Relaxed structures: In4Se3S

Sheets with different numbers of (001) layers were taken from layered In4Se3S, stacked as in the bulk. Indices refer to the conventional cell of the ordered crystal (P2/m). On the hexagonal axes of the simpler crystal in which S and Se aren't told apart, (001) is of the type {0001}. Each sheet stands free in vacuum, and its atoms and in-plane lattice relaxed.

In4Se3S (P2/m), relaxed in rVV10 (our DFT code):
{"group": "P2/m", "cell": {"a": 7.038, "b": 4.068, "c": 16.769, "beta": 90.3}, "sites": [["In", "2m", 0.3346, 0, 0.3385], ["In", "2m", 0.3346, 0, 0.1693], ["In", "2n", 0.159, 0.5, 0.662], ["In", "2n", 0.1644, 0.5, 0.831], ["S", "2n", 0.1714, 0.5, 0.4054], ["Se", "2m", 0.3273, 0, 0.5843], ["Se", "2m", 0.3327, 0, 0.9089], ["Se", "2n", 0.168, 0.5, 0.0906]]}

In4Se3S (P2/m), relaxed in r2SCAN+D3(BJ) (our DFT code):
{"group": "P2/m", "cell": {"a": 6.895, "b": 3.984, "c": 16.823, "beta": 90.23}, "sites": [["In", "2m", 0.334, 0, 0.3368], ["In", "2m", 0.3345, 0, 0.1711], ["In", "2n", 0.1598, 0.5, 0.664], ["In", "2n", 0.1647, 0.5, 0.8295], ["S", "2n", 0.1705, 0.5, 0.4024], ["Se", "2m", 0.3282, 0, 0.5879], ["Se", "2m", 0.3328, 0, 0.9055], ["Se", "2n", 0.1681, 0.5, 0.0943]]}

A sheet of In4Se3S (P2/m), 1 layer, relaxed in HSE06+D3 (VASP):
8
Lattice="6.8982 0 0 0 3.9838 0 0 0 18.4504" pbc="T T F"
Se 4.594 0 6.558
Se 1.146 1.992 6.555
In 2.294 0 7.835
In 5.745 1.992 7.834
In 2.279 0 10.627
In 5.764 1.992 10.625
S 1.147 1.992 11.721
Se 4.596 0 11.903

A sheet of In4Se3S (P2/m), 1 layer, relaxed in rVV10 (our DFT code):
8
Lattice="7.0127 0 0 0 4.0516 0 0 0 18.4504" pbc="T T F"
Se 4.67 0 6.496
Se 1.165 2.026 6.492
In 2.331 0 7.814
In 5.84 2.026 7.814
In 2.317 0 10.649
In 5.859 2.026 10.648
S 1.166 2.026 11.776
Se 4.673 0 11.969

A sheet of In4Se3S (P2/m), 1 layer, relaxed in r2SCAN+D3(BJ) (our DFT code):
8
Lattice="6.8862 0 0 0 3.9784 0 0 0 18.4504" pbc="T T F"
Se 4.586 0 6.545
Se 1.144 1.989 6.542
In 2.289 0 7.836
In 5.735 1.989 7.835
In 2.276 0 10.625
In 5.753 1.989 10.623
S 1.145 1.989 11.735
Se 4.588 0 11.915

A sheet of In4Se3S (P2/m), 2 layers, relaxed in HSE06+D3 (VASP):
16
Lattice="6.9021 0 0 0 3.9868 0 0 0 26.7223" pbc="T T F"
Se 4.598 0 6.47
Se 1.15 1.993 6.464
In 2.296 0 7.745
In 5.751 1.993 7.742
In 2.279 0 10.538
In 5.771 1.993 10.533
S 1.148 1.993 11.628
Se 4.602 0 11.801
Se 2.207 0 14.921
S 5.661 1.993 15.094
In 4.529 0 16.184
In 1.038 1.993 16.19
In 4.512 0 18.977
In 1.057 1.993 18.98
Se 2.211 0 20.253
Se 5.658 1.993 20.258

A sheet of In4Se3S (P2/m), 2 layers, relaxed in rVV10 (our DFT code):
16
Lattice="7.0259 0 0 0 4.0607 0 0 0 26.7223" pbc="T T F"
Se 4.673 0 6.494
Se 1.165 2.03 6.486
In 2.329 0 7.808
In 5.849 2.03 7.804
In 2.314 0 10.645
In 5.871 2.03 10.637
S 1.162 2.03 11.771
Se 4.683 0 11.946
Se 2.247 0 14.776
S 5.768 2.03 14.951
In 4.616 0 16.077
In 1.059 2.03 16.085
In 4.602 0 18.914
In 1.081 2.03 18.918
Se 2.258 0 20.228
Se 5.765 2.03 20.236

A sheet of In4Se3S (P2/m), 2 layers, relaxed in r2SCAN+D3(BJ) (our DFT code):
16
Lattice="6.8918 0 0 0 3.9824 0 0 0 26.7223" pbc="T T F"
Se 4.585 0 6.53
Se 1.145 1.991 6.525
In 2.286 0 7.821
In 5.738 1.991 7.813
In 2.27 0 10.61
In 5.757 1.991 10.599
S 1.139 1.991 11.717
Se 4.592 0 11.881
Se 2.206 0 14.841
S 5.659 1.991 15.006
In 4.528 0 16.112
In 1.041 1.991 16.123
In 4.512 0 18.902
In 1.06 1.991 18.909
Se 2.213 0 20.192
Se 5.653 1.991 20.198
